Relaxed structures: TiW

In TiW, every Ti atom was replaced by Nb or Ta. Each began in the structure of TiW, and the atoms and the lattice relaxed within its symmetry.

TiW (Pmm2), relaxed in r2SCAN (our DFT code):
{"group": "Pmm2", "cell": {"a": 5.058, "b": 5.067, "c": 5.09}, "sites": [["Ti", "1c", 0.5, 0, 0.7503], ["Ti", "1d", 0.5, 0.5, 0.5087], ["Ti", "2f", 0.2471, 0.5, 0.0126], ["W", "1a", 0, 0, 0.9864], ["W", "1c", 0.5, 0, 0.2464], ["W", "2g", 0, 0.2499, 0.4915]]}

TiW (Pmm2), relaxed in PBEsol (our DFT code):
{"group": "Pmm2", "cell": {"a": 5.001, "b": 5.051, "c": 5.056}, "sites": [["Ti", "1c", 0.5, 0, 0.7499], ["Ti", "1d", 0.5, 0.5, 0.5071], ["Ti", "2f", 0.2469, 0.5, 0.0106], ["W", "1a", 0, 0, 0.9888], ["W", "1c", 0.5, 0, 0.2473], ["W", "2g", 0, 0.2497, 0.4929]]}

TiW (Pmm2), relaxed in LDA (VASP):
{"group": "Pmm2", "cell": {"a": 4.959, "b": 5.003, "c": 5.021}, "sites": [["Ti", "1c", 0.5, 0, 0.75], ["Ti", "1d", 0.5, 0.5, 0.5071], ["Ti", "2f", 0.2472, 0.5, 0.01], ["W", "1a", 0, 0, 0.9891], ["W", "1c", 0.5, 0, 0.2471], ["W", "2g", 0, 0.2497, 0.4934]]}

TiW (Pmm2), relaxed in SCAN (VASP):
{"group": "Pmm2", "cell": {"a": 5.012, "b": 5.068, "c": 5.063}, "sites": [["Ti", "1b", 0, 0.5, 0.2495], ["Ti", "1d", 0.5, 0.5, 0.496], ["Ti", "2h", 0.5, 0.2478, 0.9888], ["W", "1a", 0, 0, 0.01], ["W", "1b", 0, 0.5, 0.7546], ["W", "2e", 0.2495, 0, 0.5061]]}

NbW (Pmm2), relaxed in r2SCAN (our DFT code):
{"group": "Pmm2", "cell": {"a": 5.14, "b": 5.187, "c": 5.152}, "sites": [["Nb", "1c", 0.5, 0, 0.7499], ["Nb", "1d", 0.5, 0.5, 0.4943], ["Nb", "2f", 0.2455, 0.5, 0.9978], ["W", "1a", 0, 0, 0.0063], ["W", "1c", 0.5, 0, 0.2474], ["W", "2g", 0, 0.2473, 0.5032]]}

NbW (Pmm2), relaxed in PBEsol (our DFT code):
{"group": "Pmm2", "cell": {"a": 5.106, "b": 5.153, "c": 5.118}, "sites": [["Nb", "1c", 0.5, 0, 0.75], ["Nb", "1d", 0.5, 0.5, 0.4948], ["Nb", "2f", 0.2457, 0.5, 0.998], ["W", "1a", 0, 0, 0.0058], ["W", "1c", 0.5, 0, 0.2475], ["W", "2g", 0, 0.2476, 0.503]]}

TaW (Pmm2), relaxed in r2SCAN (our DFT code):
{"group": "Pmm2", "cell": {"a": 5.152, "b": 5.172, "c": 5.155}, "sites": [["Ta", "1b", 0, 0.5, 0.2499], ["Ta", "1d", 0.5, 0.5, 0.5059], ["Ta", "2h", 0.5, 0.2471, 0.0033], ["W", "1a", 0, 0, 0.9939], ["W", "1b", 0, 0.5, 0.7518], ["W", "2e", 0.2482, 0, 0.496]]}

TaW (Pmm2), relaxed in PBEsol (our DFT code):
{"group": "Pmm2", "cell": {"a": 5.124, "b": 5.144, "c": 5.128}, "sites": [["Ta", "1b", 0, 0.5, 0.2499], ["Ta", "1d", 0.5, 0.5, 0.5057], ["Ta", "2h", 0.5, 0.247, 0.0032], ["W", "1a", 0, 0, 0.994], ["W", "1b", 0, 0.5, 0.752], ["W", "2e", 0.2481, 0, 0.4961]]}

TaW (Pmm2), relaxed in LDA (VASP):
{"group": "Pmm2", "cell": {"a": 5.087, "b": 5.116, "c": 5.099}, "sites": [["Ta", "1b", 0, 0.5, 0.2499], ["Ta", "1d", 0.5, 0.5, 0.5058], ["Ta", "2h", 0.5, 0.2469, 0.0032], ["W", "1a", 0, 0, 0.9937], ["W", "1b", 0, 0.5, 0.7522], ["W", "2e", 0.2479, 0, 0.4959]]}

TaW (Pmm2), relaxed in SCAN (VASP):
{"group": "Pmm2", "cell": {"a": 5.118, "b": 5.137, "c": 5.115}, "sites": [["Ta", "1b", 0, 0.5, 0.251], ["Ta", "1d", 0.5, 0.5, 0.5065], ["Ta", "2h", 0.5, 0.2471, 0.0034], ["W", "1a", 0, 0, 0.993], ["W", "1b", 0, 0.5, 0.753], ["W", "2e", 0.2477, 0, 0.4948]]}
